Relaxed structures: RuCoCu2Al6

In RuCoCu2Al6, every Cu atom was replaced by Ni, Ag or Pt. Each began in the structure of RuCoCu2Al6, and the atoms and the lattice relaxed within its symmetry.

RuCoCu2Al6 (P3m1), relaxed in AM05 (VASP):
{"group": "P3m1", "cell": {"a": 4.087, "c": 9.982}, "sites": [["Al", "1a", 0, 0, 0.1884], ["Al", "1a", 0, 0, 0.6765], ["Al", "1b", "1/3", "2/3", 0.3297], ["Al", "1b", "1/3", "2/3", 0.8233], ["Al", "1c", "2/3", "1/3", 0.4777], ["Al", "1c", "2/3", "1/3", 0.987], ["Co", "1a", 0, 0, 0.4322], ["Cu", "1b", "1/3", "2/3", 0.0814], ["Cu", "1b", "1/3", "2/3", 0.5719], ["Ru", "1a", 0, 0, 0.9319]]}

RuCoCu2Al6 (P3m1), relaxed in SG4 (VASP):
{"group": "P3m1", "cell": {"a": 4.088, "c": 9.982}, "sites": [["Al", "1a", 0, 0, 0.1885], ["Al", "1a", 0, 0, 0.6768], ["Al", "1b", "1/3", "2/3", 0.3296], ["Al", "1b", "1/3", "2/3", 0.8231], ["Al", "1c", "2/3", "1/3", 0.4778], ["Al", "1c", "2/3", "1/3", 0.9866], ["Co", "1a", 0, 0, 0.4325], ["Cu", "1b", "1/3", "2/3", 0.0814], ["Cu", "1b", "1/3", "2/3", 0.5718], ["Ru", "1a", 0, 0, 0.9321]]}

RuCoCu2Al6 (P3m1), relaxed in HSE06 (our DFT code):
{"group": "P3m1", "cell": {"a": 4.095, "c": 10.004}, "sites": [["Al", "1a", 0, 0, 0.1898], ["Al", "1a", 0, 0, 0.6773], ["Al", "1b", "1/3", "2/3", 0.3315], ["Al", "1b", "1/3", "2/3", 0.8244], ["Al", "1c", "2/3", "1/3", 0.4744], ["Al", "1c", "2/3", "1/3", 0.9812], ["Co", "1a", 0, 0, 0.4331], ["Cu", "1b", "1/3", "2/3", 0.0829], ["Cu", "1b", "1/3", "2/3", 0.5727], ["Ru", "1a", 0, 0, 0.9328]]}

RuCoCu2Al6 (P3m1), relaxed in HSE12 (our DFT code):
{"group": "P3m1", "cell": {"a": 4.087, "c": 9.994}, "sites": [["Al", "1a", 0, 0, 0.1901], ["Al", "1a", 0, 0, 0.6772], ["Al", "1b", "1/3", "2/3", 0.3319], ["Al", "1b", "1/3", "2/3", 0.8245], ["Al", "1c", "2/3", "1/3", 0.4739], ["Al", "1c", "2/3", "1/3", 0.9807], ["Co", "1a", 0, 0, 0.4333], ["Cu", "1b", "1/3", "2/3", 0.083], ["Cu", "1b", "1/3", "2/3", 0.5726], ["Ru", "1a", 0, 0, 0.9329]]}

RuCoNi2Al6 (P3m1), relaxed in PBEsol (our DFT code):
{"group": "P3m1", "cell": {"a": 4.03, "c": 9.905}, "sites": [["Al", "1a", 0, 0, 0.184], ["Al", "1a", 0, 0, 0.67], ["Al", "1b", "1/3", "2/3", 0.3255], ["Al", "1b", "1/3", "2/3", 0.819], ["Al", "1c", "2/3", "1/3", 0.0107], ["Al", "1c", "2/3", "1/3", 0.4904], ["Co", "1a", 0, 0, 0.4284], ["Ni", "1b", "1/3", "2/3", 0.079], ["Ni", "1b", "1/3", "2/3", 0.5681], ["Ru", "1a", 0, 0, 0.9249]]}

RuCoNi2Al6 (P3m1), relaxed in SG4 (VASP):
{"group": "P3m1", "cell": {"a": 4.031, "c": 9.908}, "sites": [["Al", "1a", 0, 0, 0.1841], ["Al", "1a", 0, 0, 0.6702], ["Al", "1b", "1/3", "2/3", 0.3253], ["Al", "1b", "1/3", "2/3", 0.819], ["Al", "1c", "2/3", "1/3", 0.011], ["Al", "1c", "2/3", "1/3", 0.4903], ["Co", "1a", 0, 0, 0.4287], ["Ni", "1b", "1/3", "2/3", 0.0784], ["Ni", "1b", "1/3", "2/3", 0.5679], ["Ru", "1a", 0, 0, 0.9251]]}

RuCoNi2Al6 (P3m1), relaxed in HSE12 (our DFT code):
{"group": "P3m1", "cell": {"a": 4.018, "c": 9.868}, "sites": [["Al", "1a", 0, 0, 0.1847], ["Al", "1a", 0, 0, 0.6678], ["Al", "1b", "1/3", "2/3", 0.3264], ["Al", "1b", "1/3", "2/3", 0.8232], ["Al", "1c", "2/3", "1/3", 0.0128], ["Al", "1c", "2/3", "1/3", 0.4859], ["Co", "1a", 0, 0, 0.4306], ["Ni", "1b", "1/3", "2/3", 0.0791], ["Ni", "1b", "1/3", "2/3", 0.5686], ["Ru", "1a", 0, 0, 0.921]]}

RuCoAg2Al6 (P3m1), relaxed in PBEsol (our DFT code):
{"group": "P3m1", "cell": {"a": 4.188, "c": 10.329}, "sites": [["Ag", "1b", "1/3", "2/3", 0.088], ["Ag", "1b", "1/3", "2/3", 0.5793], ["Al", "1a", 0, 0, 0.1948], ["Al", "1a", 0, 0, 0.6852], ["Al", "1b", "1/3", "2/3", 0.3338], ["Al", "1b", "1/3", "2/3", 0.829], ["Al", "1c", "2/3", "1/3", 0.4623], ["Al", "1c", "2/3", "1/3", 0.9648], ["Co", "1a", 0, 0, 0.4314], ["Ru", "1a", 0, 0, 0.9314]]}

RuCoAg2Al6 (P3m1), relaxed in SG4 (VASP):
{"group": "P3m1", "cell": {"a": 4.187, "c": 10.327}, "sites": [["Ag", "1b", "1/3", "2/3", 0.0876], ["Ag", "1b", "1/3", "2/3", 0.5789], ["Al", "1a", 0, 0, 0.1948], ["Al", "1a", 0, 0, 0.6855], ["Al", "1b", "1/3", "2/3", 0.3335], ["Al", "1b", "1/3", "2/3", 0.8288], ["Al", "1c", "2/3", "1/3", 0.4624], ["Al", "1c", "2/3", "1/3", 0.9648], ["Co", "1a", 0, 0, 0.4319], ["Ru", "1a", 0, 0, 0.9318]]}

RuCoAg2Al6 (P3m1), relaxed in HSE12 (our DFT code):
{"group": "P3m1", "cell": {"a": 4.181, "c": 10.367}, "sites": [["Ag", "1b", "1/3", "2/3", 0.0889], ["Ag", "1b", "1/3", "2/3", 0.5793], ["Al", "1a", 0, 0, 0.1973], ["Al", "1a", 0, 0, 0.6867], ["Al", "1b", "1/3", "2/3", 0.3353], ["Al", "1b", "1/3", "2/3", 0.8296], ["Al", "1c", "2/3", "1/3", 0.4597], ["Al", "1c", "2/3", "1/3", 0.9604], ["Co", "1a", 0, 0, 0.4313], ["Ru", "1a", 0, 0, 0.9315]]}

RuCoPt2Al6 (P3m1), relaxed in PBEsol (our DFT code):
{"group": "P3m1", "cell": {"a": 4.129, "c": 10.213}, "sites": [["Al", "1a", 0, 0, 0.1885], ["Al", "1a", 0, 0, 0.6771], ["Al", "1b", "1/3", "2/3", 0.3275], ["Al", "1b", "1/3", "2/3", 0.8222], ["Al", "1c", "2/3", "1/3", 0.4818], ["Al", "1c", "2/3", "1/3", 0.9929], ["Co", "1a", 0, 0, 0.4269], ["Pt", "1b", "1/3", "2/3", 0.0851], ["Pt", "1b", "1/3", "2/3", 0.5741], ["Ru", "1a", 0, 0, 0.9237]]}

RuCoPt2Al6 (P3m1), relaxed in AM05 (VASP):
{"group": "P3m1", "cell": {"a": 4.127, "c": 10.203}, "sites": [["Al", "1a", 0, 0, 0.1883], ["Al", "1a", 0, 0, 0.677], ["Al", "1b", "1/3", "2/3", 0.3274], ["Al", "1b", "1/3", "2/3", 0.8223], ["Al", "1c", "2/3", "1/3", 0.4817], ["Al", "1c", "2/3", "1/3", 0.9934], ["Co", "1a", 0, 0, 0.4272], ["Pt", "1b", "1/3", "2/3", 0.0848], ["Pt", "1b", "1/3", "2/3", 0.574], ["Ru", "1a", 0, 0, 0.924]]}

RuCoPt2Al6 (P3m1), relaxed in SG4 (VASP):
{"group": "P3m1", "cell": {"a": 4.128, "c": 10.203}, "sites": [["Al", "1a", 0, 0, 0.1884], ["Al", "1a", 0, 0, 0.6773], ["Al", "1b", "1/3", "2/3", 0.327], ["Al", "1b", "1/3", "2/3", 0.822], ["Al", "1c", "2/3", "1/3", 0.4821], ["Al", "1c", "2/3", "1/3", 0.9934], ["Co", "1a", 0, 0, 0.4275], ["Pt", "1b", "1/3", "2/3", 0.0844], ["Pt", "1b", "1/3", "2/3", 0.5736], ["Ru", "1a", 0, 0, 0.9241]]}

RuCoPt2Al6 (P3m1), relaxed in HSE06 (our DFT code):
{"group": "P3m1", "cell": {"a": 4.123, "c": 10.217}, "sites": [["Al", "1a", 0, 0, 0.1894], ["Al", "1a", 0, 0, 0.677], ["Al", "1b", "1/3", "2/3", 0.328], ["Al", "1b", "1/3", "2/3", 0.8225], ["Al", "1c", "2/3", "1/3", 0.4806], ["Al", "1c", "2/3", "1/3", 0.9922], ["Co", "1a", 0, 0, 0.4274], ["Pt", "1b", "1/3", "2/3", 0.0857], ["Pt", "1b", "1/3", "2/3", 0.5739], ["Ru", "1a", 0, 0, 0.9232]]}

RuCoPt2Al6 (P3m1), relaxed in HSE12 (our DFT code):
{"group": "P3m1", "cell": {"a": 4.114, "c": 10.203}, "sites": [["Al", "1a", 0, 0, 0.1898], ["Al", "1a", 0, 0, 0.6767], ["Al", "1b", "1/3", "2/3", 0.3281], ["Al", "1b", "1/3", "2/3", 0.8226], ["Al", "1c", "2/3", "1/3", 0.4799], ["Al", "1c", "2/3", "1/3", 0.9925], ["Co", "1a", 0, 0, 0.4279], ["Pt", "1b", "1/3", "2/3", 0.0857], ["Pt", "1b", "1/3", "2/3", 0.5737], ["Ru", "1a", 0, 0, 0.923]]}

RuCoAg2Al6 (P3m1), held on the lattice of RuCoCu2Al6, relaxed in r2SCAN (our DFT code):
{"group": "P3m1", "cell": {"a": 4.095, "c": 9.986}, "sites": [["Ag", "1b", "1/3", "2/3", 0.0886], ["Ag", "1b", "1/3", "2/3", 0.5796], ["Al", "1a", 0, 0, 0.1956], ["Al", "1a", 0, 0, 0.684], ["Al", "1b", "1/3", "2/3", 0.3334], ["Al", "1b", "1/3", "2/3", 0.8279], ["Al", "1c", "2/3", "1/3", 0.4619], ["Al", "1c", "2/3", "1/3", 0.9662], ["Co", "1a", 0, 0, 0.4316], ["Ru", "1a", 0, 0, 0.9311]]}

RuCoAg2Al6 (P3m1), held on the lattice of RuCoCu2Al6, relaxed in PBEsol (our DFT code):
{"group": "P3m1", "cell": {"a": 4.087, "c": 9.975}, "sites": [["Ag", "1b", "1/3", "2/3", 0.0879], ["Ag", "1b", "1/3", "2/3", 0.5791], ["Al", "1a", 0, 0, 0.1952], ["Al", "1a", 0, 0, 0.6838], ["Al", "1b", "1/3", "2/3", 0.3328], ["Al", "1b", "1/3", "2/3", 0.8274], ["Al", "1c", "2/3", "1/3", 0.4627], ["Al", "1c", "2/3", "1/3", 0.9679], ["Co", "1a", 0, 0, 0.4318], ["Ru", "1a", 0, 0, 0.9313]]}

RuCoAg2Al6 (P3m1), held on the lattice of RuCoCu2Al6, relaxed in SG4 (VASP):
{"group": "P3m1", "cell": {"a": 4.088, "c": 9.982}, "sites": [["Ag", "1b", "1/3", "2/3", 0.0876], ["Ag", "1b", "1/3", "2/3", 0.5787], ["Al", "1a", 0, 0, 0.1952], ["Al", "1a", 0, 0, 0.6841], ["Al", "1b", "1/3", "2/3", 0.3326], ["Al", "1b", "1/3", "2/3", 0.8273], ["Al", "1c", "2/3", "1/3", 0.4628], ["Al", "1c", "2/3", "1/3", 0.9679], ["Co", "1a", 0, 0, 0.4322], ["Ru", "1a", 0, 0, 0.9316]]}

RuCoAg2Al6 (P3m1), held on the lattice of RuCoCu2Al6, relaxed in HSE12 (our DFT code):
{"group": "P3m1", "cell": {"a": 4.087, "c": 9.994}, "sites": [["Ag", "1b", "1/3", "2/3", 0.0886], ["Ag", "1b", "1/3", "2/3", 0.5791], ["Al", "1a", 0, 0, 0.1969], ["Al", "1a", 0, 0, 0.6848], ["Al", "1b", "1/3", "2/3", 0.3341], ["Al", "1b", "1/3", "2/3", 0.8281], ["Al", "1c", "2/3", "1/3", 0.4608], ["Al", "1c", "2/3", "1/3", 0.9637], ["Co", "1a", 0, 0, 0.4321], ["Ru", "1a", 0, 0, 0.9318]]}
